Monoclinic Sr2CaZr3N6 from first principles

This crystal was built from CaZrN2 (R-3m) by replacing 66.7% of the Ca by Sr in an ordered pattern.

HSE06: hybrid DFT (our DFT code), gave the structure
r2SCAN: meta-GGA DFT (our DFT code), relaxed for itself
PET-OMat-S: machine-learned potential, relaxed for itself
MS2: meta-GGA DFT (VASP), at the HSE06 geometry

Computing times, on virtual CPUs of a shared Intel Xeon server
Method | k-points | One run
HSE06 (our DFT code) | 4×4×4 | 77 s on 2 CPUs
r2SCAN (our DFT code) | 6×6×5 | 1.9 min on 1 CPU
MS2 (VASP) | 6×6×5 | not given
HSE03 (our DFT code) | 3×3×3 | 77 s on 1 CPU
PET-OMat-S | n/a | under 1 s on 1 CPU
One run is the wall time to compute the 12-atom cell from scratch, at fixed geometry with those k-points, plus any analysis of its bands, orbitals and charges, which differs between methods. Semilocal runs correct the energies, forces and stresses of HSE06 (our DFT code) and HSE03 (our DFT code) for a coarse k-mesh, and a single run's time leaves them out.

data_Sr2CaZr3N6
_symmetry_space_group_name_H-M 'C2/m'
_symmetry_Int_Tables_number 12
_cell_length_a 5.79
_cell_length_b 10.03
_cell_length_c 6.115
_cell_angle_alpha 90
_cell_angle_beta 108.38
_cell_angle_gamma 90
loop_
_atom_site_label
_atom_site_fract_x
_atom_site_fract_y
_atom_site_fract_z
N1 0.229 0 0.7046
N2 0.2626 0.1638 0.2964
Sr1 0 0.333 0
Ca1 0 0 0
Zr1 0 0.1649 0.5
Zr2 0 0.5 0.5

Sr has 6 N at 2.60 Å; Ca has 6 N at 2.56 Å; Zr has 6 N at 2.24 to 2.31 Å.

At 0 K, HSE06 finds no imaginary vibration at the zone centre. Its HSE06 energy of mixing from CaZrN2 and SrZrN2 in the R-3m structure is +13 meV/atom.

Band gap (eV): HSE06 gives 1.26, r2SCAN gives 0.71, MS2 gives 0.54
Formation energy (eV/atom): HSE06 gives −1.455, r2SCAN gives −1.621, PET-OMat-S gives −1.440
Volume per atom (Å³): HSE06 gives 14.04, r2SCAN gives 14.18, PET-OMat-S gives 14.33
Bulk modulus (GPa): PET-OMat-S gives 149
Harmonic-mean hole mass (m_e): r2SCAN gives 0.43
Shear modulus (GPa): PET-OMat-S gives 108

In HSE06 the gap is indirect. Local-orbital PBEsol in the program CP2K disagrees on the band gap, giving 0.20 eV.